Relaxed structures: LaZnIn

In LaZnIn, one Zn atom in 8 was replaced by Mg, Ag or Cd. All runs used one cell of 24 atoms, in which the atoms and the lattice relaxed.

LaZnIn (P63mc), relaxed in r2SCAN+SOC:
{"group": "P6_3mc", "cell": {"a": 4.772, "c": 7.844}, "sites": [["In", "2b", "1/3", "2/3", 0.2766], ["La", "2a", 0, 0, 0.0008], ["Zn", "2b", "1/3", "2/3", 0.7007]]}

LaZnIn (P63mc), relaxed in HSEsol:
{"group": "P6_3mc", "cell": {"a": 4.743, "c": 7.723}, "sites": [["In", "2b", "1/3", "2/3", 0.276], ["La", "2a", 0, 0, 0.4994], ["Zn", "2b", "1/3", "2/3", 0.7028]]}

Mg substituting for Zn in LaZnIn (P63mc), 1 in 8, relaxed in r2SCAN:
24
Lattice="-2.4031 -4.1613 -7.8528 2.4023 4.1618 -7.8528 9.6105 0.0001 0.0005" pbc="T T T"
La 0.006 -0.003 -15.694
La 0.007 -0.004 -11.752
La 4.796 -0.037 -11.775
Zn 0.008 -2.775 -10.216
Zn 4.796 -2.769 -10.174
Zn 2.408 1.381 -10.216
Zn 7.202 1.391 -10.233
In 4.793 2.782 -9.661
In 2.398 -1.385 -9.553
In 7.211 -1.399 -9.616
In 9.622 2.777 -9.616
La 4.851 0.035 -7.883
La 9.564 0.027 -7.869
La 7.201 4.104 -7.883
Zn 7.204 -1.397 -6.276
Zn 4.797 2.779 -6.275
Zn 9.617 2.783 -6.276
Mg 2.406 -1.389 -6.183
In -0.04 -2.793 -5.669
In 4.846 -2.798 -5.661
In 2.399 1.432 -5.669
In 7.21 1.386 -5.696
La 4.833 0.026 -3.922
La 9.582 0.017 -3.916

Mg substituting for Zn in LaZnIn (P63mc), 1 in 8, relaxed in PBEsol:
24
Lattice="-2.3832 -4.1266 -7.6585 2.3822 4.1272 -7.6585 9.5306 0.0001 0.0006" pbc="T T T"
La 0.004 -0.002 -11.458
La 4.76 -0.038 -11.487
Zn 0.008 -2.753 -9.956
Zn 2.388 1.37 -9.956
Zn 7.141 1.379 -9.964
Zn 4.756 -2.746 -9.911
In 7.151 -1.386 -9.381
In 4.754 2.758 -9.437
In 9.541 2.754 -9.381
In 2.378 -1.373 -9.333
La 4.804 0.033 -7.692
La 9.49 0.023 -7.677
La 2.39 4.123 -7.656
La 7.139 4.077 -7.692
Zn 7.144 -1.383 -6.115
Zn 4.759 2.755 -6.112
Zn 9.536 2.759 -6.115
Mg 2.386 -1.377 -5.995
In 7.15 1.374 -5.568
In -0.046 -2.773 -5.534
In 4.811 -2.778 -5.531
In 2.379 1.426 -5.534
La 4.796 0.024 -3.828
La 9.499 0.018 -3.822

Mg substituting for Zn in LaZnIn (P63mc), 1 in 8, relaxed in HSEsol:
24
Lattice="-2.3865 -4.1328 -7.736 2.3858 4.1332 -7.736 9.5445 0.0001 0.0005" pbc="T T T"
La 0.005 -0.003 -11.587
La 4.766 -0.035 -11.612
Zn 7.153 1.381 -10.061
Zn 0.007 -2.757 -10.048
Zn 4.764 -2.751 -10.009
Zn 2.391 1.373 -10.048
In 7.161 -1.386 -9.474
In 4.763 2.761 -9.519
In 9.553 2.757 -9.474
In 2.382 -1.376 -9.434
La 4.808 0.029 -7.773
La 9.508 0.021 -7.76
La 7.151 4.087 -7.773
La 2.393 4.129 -7.737
Zn 7.155 -1.385 -6.17
Zn 4.766 2.759 -6.165
Zn 9.549 2.762 -6.17
Mg 2.389 -1.379 -6.07
In -0.042 -2.775 -5.588
In 4.815 -2.78 -5.583
In 2.382 1.424 -5.588
In 7.161 1.376 -5.619
La 4.8 0.023 -3.876
La 9.516 0.016 -3.869

Mg substituting for Zn in LaZnIn (P63mc), 1 in 8, relaxed in HSE06:
24
Lattice="-2.4129 -4.1785 -7.8372 2.4123 4.1789 -7.8372 9.6501 0.0001 0.0004" pbc="T T T"
La 4.818 -0.034 -11.764
La 0.006 -0.003 -11.743
Zn 0.007 -2.787 -10.179
Zn 2.417 1.387 -10.179
Zn 7.232 1.396 -10.193
Zn 4.817 -2.781 -10.14
In 2.409 -1.391 -9.552
In 7.241 -1.401 -9.6
In 4.816 2.791 -9.64
In 9.659 2.787 -9.6
La 4.862 0.029 -7.874
La 9.613 0.022 -7.861
La 7.231 4.132 -7.874
La 2.418 4.176 -7.838
Mg 2.415 -1.394 -6.154
Zn 7.235 -1.4 -6.249
Zn 4.819 2.79 -6.248
Zn 9.655 2.792 -6.249
In -0.038 -2.804 -5.663
In 4.864 -2.808 -5.657
In 2.409 1.435 -5.663
In 7.24 1.391 -5.69
La 4.851 0.023 -3.927
La 9.624 0.015 -3.92

Ag substituting for Zn in LaZnIn (P63mc), 1 in 8, relaxed in r2SCAN:
24
Lattice="-2.3904 -4.1416 -7.8844 2.3916 4.1409 -7.8844 9.5608 0.0017 -0.0008" pbc="T T T"
La 9.561 0.002 -15.767
La 4.786 0.023 -11.844
La 9.557 0.004 -11.797
Zn 4.78 -2.76 -10.281
Zn 0.002 -2.76 -10.25
Zn 2.391 1.378 -10.25
Zn 7.171 1.381 -10.231
In 2.394 -1.382 -9.703
In 7.169 -1.379 -9.643
In 4.783 2.76 -9.63
In 9.561 2.764 -9.643
La 2.389 -4.123 -7.873
La 0.016 -0.009 -7.867
La 4.766 -0.007 -7.873
Zn 7.17 -1.384 -6.299
Zn 4.778 2.763 -6.3
Zn 9.566 2.765 -6.299
Ag 2.389 -1.379 -6.207
In -0.037 -2.784 -5.703
In 4.817 -2.781 -5.704
In 2.392 1.423 -5.703
In 7.171 1.382 -5.71
La 0.019 -0.011 -3.957
La 4.763 -0.015 -3.96

Ag substituting for Zn in LaZnIn (P63mc), 1 in 8, relaxed in PBEsol:
24
Lattice="-2.3711 -4.1126 -7.6491 2.3761 4.1097 -7.6491 9.4917 0.0015 -0.0031" pbc="T T T"
La 4.755 0.023 -11.496
La 9.489 0.003 -11.444
Zn 4.751 -2.743 -9.974
Zn 0.003 -2.744 -9.935
Zn 2.378 1.37 -9.935
Zn 7.121 1.37 -9.922
In 2.383 -1.376 -9.42
In 7.116 -1.372 -9.36
In 9.493 2.746 -9.36
In 4.751 2.739 -9.346
La 2.372 -4.102 -7.639
La 0.013 -0.007 -7.637
La 4.739 -0.003 -7.639
Zn 7.121 -1.373 -6.11
Zn 4.746 2.742 -6.097
Zn 9.496 2.742 -6.11
Ag 2.373 -1.37 -6.034
In -0.035 -2.765 -5.536
In 4.784 -2.762 -5.541
In 2.377 1.412 -5.536
In 7.12 1.371 -5.539
La 0.02 -0.012 -3.843
La 4.729 -0.017 -3.846
La 0 0 -0.001

Ag substituting for Zn in LaZnIn (P63mc), 1 in 8, relaxed in HSEsol:
24
Lattice="-2.3739 -4.1121 -7.7682 2.3742 4.1119 -7.7682 9.4943 0.0011 -0.0002" pbc="T T T"
La 4.75 0.025 -11.676
La 9.491 0.003 -11.637
Zn 0.002 -2.739 -10.084
Zn 4.746 -2.74 -10.119
Zn 2.373 1.368 -10.084
Zn 7.121 1.371 -10.07
In 2.376 -1.372 -9.548
In 7.119 -1.371 -9.506
In 4.747 2.742 -9.486
In 9.495 2.744 -9.506
La 2.374 -4.1 -7.766
La 0.009 -0.005 -7.762
La 4.738 -0.006 -7.766
Ag 2.373 -1.37 -6.151
Zn 7.12 -1.375 -6.185
Zn 4.743 2.744 -6.188
Zn 9.499 2.745 -6.185
In -0.03 -2.76 -5.624
In 4.776 -2.758 -5.621
In 2.376 1.406 -5.624
In 7.12 1.372 -5.62
La 0.022 -0.012 -3.908
La 4.727 -0.014 -3.908
La 9.492 0.002 -0.004

Ag substituting for Zn in LaZnIn (P63mc), 1 in 8, relaxed in HSE06:
24
Lattice="-2.4008 -4.1583 -7.8781 2.4008 4.1583 -7.8781 9.6015 0.001 0" pbc="T T T"
La 4.801 0.025 -11.84
La 9.6 0.002 -11.805
Zn 4.798 -2.77 -10.262
Zn 0.003 -2.769 -10.227
Zn 2.399 1.382 -10.227
Zn 7.202 1.386 -10.216
In 2.402 -1.387 -9.675
In 7.2 -1.387 -9.641
In 4.8 2.773 -9.62
In 9.603 2.775 -9.641
La 2.402 -4.147 -7.878
La 0.008 -0.005 -7.874
La 4.792 -0.007 -7.878
Zn 7.201 -1.391 -6.27
Zn 4.796 2.776 -6.275
Zn 9.607 2.776 -6.27
Ag 2.4 -1.385 -6.242
In -0.028 -2.789 -5.704
In 4.828 -2.788 -5.697
In 2.402 1.419 -5.704
In 7.201 1.387 -5.699
La 0.022 -0.013 -3.962
La 4.78 -0.012 -3.962
La 9.599 0.003 -0.003

Cd substituting for Zn in LaZnIn (P63mc), 1 in 8, relaxed in r2SCAN:
24
Lattice="-2.3996 -4.1559 -7.85 2.3994 4.1561 -7.85 9.5981 -0.0001 0.0001" pbc="T T T"
La 0 0 -15.692
La 4.794 -0.007 -11.775
La 0.005 -0.003 -11.736
Zn 0.004 -2.771 -10.206
Zn 4.794 -2.768 -10.204
Zn 2.402 1.382 -10.206
Zn 7.196 1.387 -10.219
In 2.4 -1.385 -9.586
In 7.199 -1.396 -9.613
In 4.79 2.776 -9.623
In 9.607 2.776 -9.613
La 4.84 0.024 -7.866
La 9.557 0.023 -7.857
La 7.198 4.109 -7.866
Zn 7.196 -1.387 -6.272
Zn 4.798 2.771 -6.274
Zn 9.599 2.773 -6.272
Cd 2.402 -1.387 -6.25
In -0.051 -2.798 -5.66
In 4.85 -2.8 -5.651
In 2.398 1.443 -5.66
In 7.2 1.385 -5.671
La 4.802 0.008 -3.925
La 9.595 0.002 -3.922

Cd substituting for Zn in LaZnIn (P63mc), 1 in 8, relaxed in PBEsol:
24
Lattice="-2.3791 -4.1205 -7.658 2.3789 4.1206 -7.658 9.5163 -0.0002 0.0001" pbc="T T T"
La 0.004 -0.002 -11.451
La 4.754 -0.007 -11.49
Zn 7.135 1.375 -9.957
Zn 0.004 -2.748 -9.945
Zn 4.754 -2.745 -9.943
Zn 2.382 1.37 -9.945
In 2.379 -1.374 -9.361
In 7.137 -1.384 -9.385
In 4.749 2.752 -9.395
In 9.525 2.752 -9.385
La 4.797 0.023 -7.677
La 9.477 0.022 -7.668
La 2.379 4.121 -7.656
La 7.137 4.075 -7.677
Cd 2.381 -1.375 -6.084
Zn 7.135 -1.374 -6.11
Zn 4.758 2.747 -6.112
Zn 9.516 2.749 -6.11
In -0.05 -2.774 -5.529
In 4.808 -2.776 -5.521
In 2.378 1.43 -5.529
In 7.138 1.373 -5.538
La 4.762 0.007 -3.832
La 9.513 0.002 -3.829

Cd substituting for Zn in LaZnIn (P63mc), 1 in 8, relaxed in r2SCAN+SOC:
24
Lattice="-2.3983 -4.1538 -7.8507 2.3981 4.1539 -7.8507 9.593 -0.0001 0.0001" pbc="T T T"
La 0 0 -15.694
La 4.791 -0.006 -11.776
La 0.005 -0.003 -11.737
Zn 0.004 -2.77 -10.206
Zn 4.792 -2.767 -10.204
Zn 2.401 1.381 -10.206
Zn 7.192 1.386 -10.22
In 2.398 -1.385 -9.587
In 7.195 -1.395 -9.614
In 4.787 2.775 -9.624
In 9.602 2.774 -9.614
La 4.837 0.024 -7.867
La 9.552 0.023 -7.858
La 7.195 4.107 -7.867
Cd 2.401 -1.386 -6.251
Zn 7.193 -1.387 -6.272
Zn 4.795 2.77 -6.273
Zn 9.594 2.772 -6.272
In -0.051 -2.797 -5.661
In 4.848 -2.799 -5.652
In 2.397 1.442 -5.661
In 7.196 1.384 -5.672
La 4.799 0.008 -3.925
La 9.59 0.002 -3.922

Cd substituting for Zn in LaZnIn (P63mc), 1 in 8, relaxed in HSEsol:
24
Lattice="-2.3829 -4.1273 -7.7306 2.3829 4.1273 -7.7306 9.532 -0.0002 0" pbc="T T T"
La 0.005 -0.003 -11.574
La 4.761 -0.006 -11.606
Zn 0.004 -2.751 -10.032
Zn 4.762 -2.749 -10.031
Zn 2.385 1.372 -10.032
Zn 7.147 1.377 -10.049
In 7.149 -1.385 -9.471
In 4.758 2.756 -9.479
In 9.54 2.755 -9.471
In 2.383 -1.376 -9.448
La 4.804 0.021 -7.754
La 7.149 4.084 -7.754
La 9.495 0.021 -7.746
Cd 2.385 -1.377 -6.15
Zn 7.147 -1.377 -6.16
Zn 4.765 2.752 -6.162
Zn 9.532 2.754 -6.16
In -0.045 -2.776 -5.58
In 4.811 -2.778 -5.573
In 2.382 1.427 -5.58
In 7.15 1.375 -5.588
La 4.768 0.007 -3.875
La 9.529 0.001 -3.872
La 0 0 -0.004

Cd substituting for Zn in LaZnIn (P63mc), 1 in 8, relaxed in HSE06:
24
Lattice="-2.4101 -4.1743 -7.8337 2.41 4.1743 -7.8337 9.6404 -0.0001 0.0001" pbc="T T T"
La 4.815 -0.007 -11.761
La 0.005 -0.003 -11.729
Zn 0.004 -2.782 -10.167
Zn 4.816 -2.781 -10.164
Zn 2.412 1.388 -10.167
Zn 7.229 1.392 -10.182
In 2.409 -1.391 -9.573
In 7.231 -1.4 -9.597
In 4.812 2.787 -9.605
In 9.648 2.787 -9.597
La 4.859 0.022 -7.858
La 9.602 0.022 -7.85
La 7.231 4.13 -7.858
Cd 2.412 -1.393 -6.232
Zn 7.228 -1.393 -6.242
Zn 4.819 2.783 -6.244
Zn 9.641 2.785 -6.242
In -0.045 -2.807 -5.654
In 2.409 1.443 -5.654
In 7.231 1.391 -5.663
In 4.866 -2.809 -5.646
La 4.823 0.008 -3.927
La 9.637 0.002 -3.924
La 0 0 -0.003
